Cr3Sn2O9 (Cc)

The starting structure is that of V3Pb2O9 (Cc), with V replaced by Cr, and Pb replaced by Sn.

VASP relaxed the atoms and the lattice in PBE+U, with PBE PAW potentials (O, Cr_pv, Sn_d), a 520 eV cutoff, Gaussian smearing of 0.05 eV, U = 3.7 eV on Cr d and 4×4×4 k-points along the computed cell's own vectors. r2SCAN was run once at that geometry, with no U, from the same starting spins. Its potential for Cr has the 3p shell in the core. The spins are collinear and spin–orbit coupling is left out, so no moment has an orbital part. An atom's moment is the part within a sphere round it, so the atoms' moments needn't add up to the cell's. In a test, such moments on V to Ni lay typically 0.2 to 0.4 μB from measured ordered moments. In a test, a search of spin orders like the one below ended with antiparallel spins for three in four known antiferromagnets, and with parallel ones for seven in eight ferromagnets.

Computing times, on virtual CPUs of a shared Intel Xeon server
Method | k-points | Work | Runs | Total CPU time
PBE+U (VASP) | 4×4×4 | 1 cell of 28 atoms, relaxed | 5 | 6.9 h
r2SCAN (VASP) | 4×4×4 | 1 cell of 28 atoms, fixed geometry | 1 | 3.7 h
A total includes any relaxation, mostly from another method's geometry, and further runs for band edges, spin states, other properties or references, whose cells and meshes can differ.

The PBE+U formation energy is against the pure elements, each relaxed by the same method but with no U on Cr. It includes the fitted corrections of Wang et al. (2021) that the Materials Project uses: −0.687 eV for each O and −1.999 eV for each Cr. In a test on known compounds, such values lay typically 0.05 eV per atom from measured enthalpies, and over 0.18 in one case of ten. It doesn't show whether the crystal is stable against other compounds.

The crystal is monoclinic (Cc). Its 28-atom cell in fractional coordinates:
a, b, c = 9.393, 9.393, 7.059 Å; α, β, γ = 102.65°, 102.65°, 129.84°
O 0.6094 0.0525 0.0317
O 0.0525 0.6094 0.5317
O 0.3736 0.914 0.4703
O 0.914 0.3736 0.9703
O 0.2024 0.7845 0.9983
O 0.7845 0.2024 0.4983
O 0.3556 0.2909 0.5407
O 0.2909 0.3556 0.0407
O 0.9865 0.7617 0.2762
O 0.7617 0.9865 0.7762
O 0.2284 0 0.7251
O 0 0.2284 0.2251
O 0.4757 0.1964 0.2626
O 0.1964 0.4757 0.7626
O 0.6437 0.6145 0.4647
O 0.6145 0.6437 0.9647
O 0.4967 0.7726 0.2381
O 0.7726 0.4967 0.7381
Cr 0.4915 0.9891 0.2522
Cr 0.9891 0.4915 0.7522
Cr 0.4038 0.5593 0.9983
Cr 0.5593 0.4038 0.4983
Cr 0.1609 0.822 0.5012
Cr 0.822 0.1609 0.0012
Sn 0.1321 0.9558 0.9986
Sn 0.9558 0.1321 0.4986
Sn 0.6709 0.4479 0.9974
Sn 0.4479 0.6709 0.4974

Spin moments in μB, in the same order of atoms:
PBE+U: −0.03 −0.03 −0.03 −0.03 −0.01 −0.01 −0.07 −0.07 −0.01 −0.01 −0.01 −0.01 −0.04 −0.04 −0.05 −0.05 −0.04 −0.04 2.94 2.94 1.13 1.13 0.10 0.10 0.00 0.00 0.00 0.00
r2SCAN: −0.03 −0.03 −0.02 −0.02 0.01 0.01 −0.04 −0.04 −0.01 −0.01 −0.01 −0.01 −0.02 −0.02 −0.04 −0.04 −0.02 −0.02 2.88 2.88 1.04 1.04 0.13 0.13 0.00 0.00 0.00 0.00

Property | Method and value
Net spin moment of the 28-atom cell | PBE+U gives 8.00 μB, r2SCAN gives 8.00 μB
Formation energy | PBE+U gives −1.790 eV/atom
Volume | PBE+U gives 14.62 Å³ per atom

In PBE+U the state given has parallel spins, and a gap at the computed k-points. Its spins started with sizes of 4 μB on Cr. The crystal was first relaxed from a start with parallel spins, and two other patterns of signs were then tried at that geometry. The first state is the one given. The nearest other had antiparallel spins that cancel, and lay 10 meV per atom of Cr above it. An order that wasn't tried may lie lower. The relaxation kept the symmetry of the atoms and their starting spins. Any distortions of under 0.02 Å were then averaged out.